Tetragonal Ta2MnFeIr2Al2 from first principles

This crystal was modelled from Hf2MnFeIr2Al2 (P-4m2) by replacing Hf by Ti, then replacing Ti by Ta.

How was it computed?
The geometry is from PBEsol (VASP, 500 eV cutoff) under symmetry constraints. Values from the hybrid HSE06 (our DFT code) follow a separate relaxation.

Computing times, on virtual CPUs of a shared AMD EPYC server
Method | k-points | One run
PBEsol (VASP) | 9×9×6 | not given
MS0 (VASP) | 9×9×6 | not given
r2SCAN (our DFT code) | 9×9×6 | 2.2 min on 1 CPU
HSE06 (our DFT code) | 7×7×5 | 74 s on 8 CPUs
HSE12 (our DFT code) | 7×7×5 | 80 s on 8 CPUs
PBEsol+DMFT (w2dynamics) | 10×10×8 | not given
One run is the wall time to compute the 8-atom cell from scratch, at fixed geometry with those k-points, plus any analysis of its bands, orbitals and charges, which differs between methods. DMFT's k-points and times are for primitive cells, which can have fewer atoms, and one run covers its bands and all the iterations of its loop.

The formation energy's elemental references include antiferromagnetic fcc Mn. The anisotropy is the energy with the spins across an axis, as a mean over such directions, less that with them along it. Here that axis is the crystal's main axis of symmetry. It is the spin-orbit part alone, with no dipolar or shape energy, for a perfectly ordered crystal at 0 K, from the magnetic force theorem on a finer k-mesh than the one listed (in the first method, 15×15×11). In tests on 17 metals, PBEsol gave the measured sign for 16, but came within a factor of two for only 10. HSE06 tends to make a metal's bands too wide and its moments too large, so a GGA is often nearer to measurement. Bulk Ta2MnFeIr2Al2 was computed with parallel spins. At its relaxed geometry under PBEsol, the lower of two antiparallel starts ends about 30 meV per magnetic atom higher, and no other order was tried.

Where are the atoms?
The crystal is tetragonal (P-4m2). Its primitive cell in JSON:
{"lattice_angstrom": [[4.2831, 0.0, 0.0], [0.0, 4.2831, 0.0], [0.0, 0.0, 6.0673]], "species": ["Al", "Al", "Mn", "Fe", "Ta", "Ta", "Ir", "Ir"], "fractional": [[0.0, 0.5, 0.7487], [0.5, 0.0, 0.2513], [0.0, 0.0, 0.0], [0.5, 0.5, 0.5], [0.0, 0.5, 0.2503], [0.5, 0.0, 0.7497], [0.5, 0.5, 0.0], [0.0, 0.0, 0.5]]}

What does the calculation predict?
Method | Formation energy (eV/atom) | Spin moment per atom (μB) | Volume per atom (Å³) | Magnetocrystalline anisotropy (positive for an easy axis), in meV/atom
PBEsol | −0.603 | 0.12 | 13.91 | −0.041
HSE06 | −0.539 | 0.13 | 14.08 | n/a

It has no band gap in PBEsol. It has none in HSE06 or HSE12 either. Dynamical mean-field theory (PBEsol+DMFT in w2dynamics; U = 6.6 eV and J = 0.82 eV on Fe d; U = 6 eV and J = 0.76 eV on Mn d) describes the paramagnet at 600 K. Such results depend on U and J. The paramagnet is a metal whose quasiparticles are damped, so its mass enhancement is rough. It has a mass enhancement of 2.6 and unscreened d moments of up to 1.0 μB.

What is known of its stability?
At 0 K, PBEsol in our DFT code finds no imaginary vibration at the zone centre.